Crystal record: Pb5SnSe3S3 (C2/m)

Pb5SnSe3S3 was modelled from Pb5SnSe6 (C2/m; itself made from PbSe by substitution) by making a 2 + 2 superlattice of Se and S (001) planes ({111} on the underlying cubic axes).

Method
VASP relaxed the cell in r2SCAN, with PBE PAW potentials (S, Se, Sn_d, Pb_d), a 450 eV cutoff, Gaussian smearing of 0.02 eV. That geometry also served for the hybrid HSE06 (VASP). A copy was also relaxed with PBEsol (VASP).

Computing times, on virtual CPUs of a shared server
Method | k-points | One run
r2SCAN (VASP) | 3×3×2 | not given
r2SCAN (GPAW) | 3×3×2 | 18 min on 8 CPUs
PBEsol (VASP) | 3×3×2 | not given
HSE06 (VASP) | 2×2×1 | not given
One run is the wall time to compute the 24-atom cell from scratch, at fixed geometry with those k-points, plus any analysis of its bands, orbitals and charges, which differs between methods.

Spin-orbit coupling is left out of the properties listed below, though the crystal holds Pb. The formation energy's elemental references include the S8 molecule.

Structure
data_Pb5SnSe3S3
_symmetry_space_group_name_H-M 'C2/m'
_symmetry_Int_Tables_number 12
_cell_length_a 7.413
_cell_length_b 12.836
_cell_length_c 14.194
_cell_angle_alpha 90
_cell_angle_beta 100.06
_cell_angle_gamma 90
loop_
_atom_site_label
_atom_site_fract_x
_atom_site_fract_y
_atom_site_fract_z
S1 0.1318 0 0.3802
Se1 0.3714 0 0.1289
S2 0.1244 0.336 0.3811
Se2 0.3784 0.3357 0.1278
Sn1 0 0 0
Sn2 0 0.5 0.5
Pb1 0 0.3332 0
Pb2 0 0.1664 0.5
Pb3 0.2478 0 0.7408
Pb4 0.2535 0.1673 0.2593

Properties
Property | r2SCAN | HSE06 | PBEsol
Band gap (eV) | 0.41 | 0.64 | 0.00
Formation energy (eV/atom) | −0.627 | n/a | −0.525
Volume per atom (Å³) | 27.71 | n/a | 26.67

In r2SCAN the gap is direct in this ordered cell; the valence edge is mainly S p, Se p and Pb s.

Stability
At 0 K, the machine-learned potential PET-OMat-S finds it unstable, with imaginary vibration at the zone centre (down to 32i cm⁻¹).